Relaxed structures: CaTiPb2O6

In CaTiPb2O6, every Ti atom was replaced by Zr or Hf. Each began in the structure of CaTiPb2O6, and the atoms and the lattice relaxed within its symmetry.

CaTiPb2O6 (P4mm), unstable to distortion according to a learned potential, relaxed in SCAN (VASP):
{"group": "P4mm", "cell": {"a": 3.91, "c": 9.144}, "sites": [["Ca", "1b", 0.5, 0.5, 0.2897], ["O", "1a", 0, 0, 0.2163], ["O", "1a", 0, 0, 0.7595], ["O", "2c", 0, 0.5, 0.4392], ["O", "2c", 0, 0.5, 0.9889], ["Pb", "1a", 0, 0, 0.5308], ["Pb", "1b", 0.5, 0.5, 0.8213], ["Ti", "1a", 0, 0, 0.0264]]}

CaTiPb2O6 (P4mm), unstable to distortion according to a learned potential, relaxed in LDA+U (SIESTA):
{"group": "P4mm", "cell": {"a": 3.917, "c": 8.746}, "sites": [["Ca", "1b", 0.5, 0.5, 0.2797], ["O", "1a", 0, 0, 0.2253], ["O", "1a", 0, 0, 0.7666], ["O", "2c", 0, 0.5, 0.4328], ["O", "2c", 0, 0.5, 0.9962], ["Pb", "1a", 0, 0, 0.5259], ["Pb", "1b", 0.5, 0.5, 0.8181], ["Ti", "1a", 0, 0, 0.0262]]}

CaZrPb2O6 (P4mm), unstable to distortion according to a learned potential, relaxed in PBEsol (VASP):
{"group": "P4mm", "cell": {"a": 4.117, "c": 8.727}, "sites": [["Ca", "1b", 0.5, 0.5, 0.3089], ["O", "1a", 0, 0, 0.2384], ["O", "1a", 0, 0, 0.7544], ["O", "2c", 0, 0.5, 0.4491], ["O", "2c", 0, 0.5, 0.9808], ["Pb", "1a", 0, 0, 0.5143], ["Pb", "1b", 0.5, 0.5, 0.8075], ["Zr", "1a", 0, 0, 0.0166]]}

CaZrPb2O6 (P4mm), unstable to distortion according to a learned potential, relaxed in SCAN (VASP):
{"group": "P4mm", "cell": {"a": 4.131, "c": 8.715}, "sites": [["Ca", "1b", 0.5, 0.5, 0.3092], ["O", "1a", 0, 0, 0.2387], ["O", "1a", 0, 0, 0.7546], ["O", "2c", 0, 0.5, 0.4497], ["O", "2c", 0, 0.5, 0.9802], ["Pb", "1a", 0, 0, 0.513], ["Pb", "1b", 0.5, 0.5, 0.8083], ["Zr", "1a", 0, 0, 0.0164]]}

CaZrPb2O6 (P4mm), unstable to distortion according to a learned potential, relaxed in LDA+U (SIESTA):
{"group": "P4mm", "cell": {"a": 4.074, "c": 8.747}, "sites": [["Ca", "1b", 0.5, 0.5, 0.3061], ["O", "1a", 0, 0, 0.24], ["O", "1a", 0, 0, 0.7583], ["O", "2c", 0, 0.5, 0.4437], ["O", "2c", 0, 0.5, 0.9812], ["Pb", "1a", 0, 0, 0.5181], ["Pb", "1b", 0.5, 0.5, 0.8075], ["Zr", "1a", 0, 0, 0.0202]]}

CaHfPb2O6 (P4mm), unstable to distortion according to a learned potential, relaxed in PBEsol (VASP):
{"group": "P4mm", "cell": {"a": 4.103, "c": 8.643}, "sites": [["Ca", "1b", 0.5, 0.5, 0.3038], ["Hf", "1a", 0, 0, 0.0143], ["O", "1a", 0, 0, 0.2374], ["O", "1a", 0, 0, 0.7572], ["O", "2c", 0, 0.5, 0.4493], ["O", "2c", 0, 0.5, 0.984], ["Pb", "1a", 0, 0, 0.5133], ["Pb", "1b", 0.5, 0.5, 0.8072]]}

CaHfPb2O6 (P4mm), unstable to distortion according to a learned potential, relaxed in SCAN (VASP):
{"group": "P4mm", "cell": {"a": 4.099, "c": 8.68}, "sites": [["Ca", "1b", 0.5, 0.5, 0.3019], ["Hf", "1a", 0, 0, 0.0158], ["O", "1a", 0, 0, 0.2359], ["O", "1a", 0, 0, 0.7578], ["O", "2c", 0, 0.5, 0.4483], ["O", "2c", 0, 0.5, 0.9843], ["Pb", "1a", 0, 0, 0.5139], ["Pb", "1b", 0.5, 0.5, 0.8095]]}

CaHfPb2O6 (P4mm), unstable to distortion according to a learned potential, relaxed in LDA+U (SIESTA):
{"group": "P4mm", "cell": {"a": 4.055, "c": 8.699}, "sites": [["Ca", "1b", 0.5, 0.5, 0.3008], ["Hf", "1a", 0, 0, 0.0192], ["O", "1a", 0, 0, 0.2384], ["O", "1a", 0, 0, 0.7607], ["O", "2c", 0, 0.5, 0.443], ["O", "2c", 0, 0.5, 0.9845], ["Pb", "1a", 0, 0, 0.518], ["Pb", "1b", 0.5, 0.5, 0.8079]]}

CaZrPb2O6 (P4mm), held on the lattice of CaTiPb2O6, relaxed in r2SCAN (VASP):
{"group": "P4mm", "cell": {"a": 3.905, "c": 9.246}, "sites": [["Ca", "1b", 0.5, 0.5, 0.3084], ["O", "1a", 0, 0, 0.2358], ["O", "1a", 0, 0, 0.7531], ["O", "2c", 0, 0.5, 0.4508], ["O", "2c", 0, 0.5, 0.9702], ["Pb", "1a", 0, 0, 0.5312], ["Pb", "1b", 0.5, 0.5, 0.8015], ["Zr", "1a", 0, 0, 0.0282]]}

CaZrPb2O6 (P4mm), held on the lattice of CaTiPb2O6, relaxed in PBEsol (VASP):
{"group": "P4mm", "cell": {"a": 3.882, "c": 9.278}, "sites": [["Ca", "1b", 0.5, 0.5, 0.309], ["O", "1a", 0, 0, 0.2361], ["O", "1a", 0, 0, 0.754], ["O", "2c", 0, 0.5, 0.4485], ["O", "2c", 0, 0.5, 0.9696], ["Pb", "1a", 0, 0, 0.5328], ["Pb", "1b", 0.5, 0.5, 0.8023], ["Zr", "1a", 0, 0, 0.0296]]}

CaZrPb2O6 (P4mm), held on the lattice of CaTiPb2O6, relaxed in SCAN (VASP):
{"group": "P4mm", "cell": {"a": 3.908, "c": 9.165}, "sites": [["Ca", "1b", 0.5, 0.5, 0.3067], ["O", "1a", 0, 0, 0.2365], ["O", "1a", 0, 0, 0.7567], ["O", "2c", 0, 0.5, 0.4484], ["O", "2c", 0, 0.5, 0.9707], ["Pb", "1a", 0, 0, 0.531], ["Pb", "1b", 0.5, 0.5, 0.8034], ["Zr", "1a", 0, 0, 0.0276]]}

CaZrPb2O6 (P4mm), held on the lattice of CaTiPb2O6, relaxed in LDA+U (SIESTA):
{"group": "P4mm", "cell": {"a": 3.917, "c": 8.745}, "sites": [["Ca", "1b", 0.5, 0.5, 0.2999], ["O", "1a", 0, 0, 0.2452], ["O", "1a", 0, 0, 0.7619], ["O", "2c", 0, 0.5, 0.4433], ["O", "2c", 0, 0.5, 0.9767], ["Pb", "1a", 0, 0, 0.5262], ["Pb", "1b", 0.5, 0.5, 0.799], ["Zr", "1a", 0, 0, 0.0276]]}
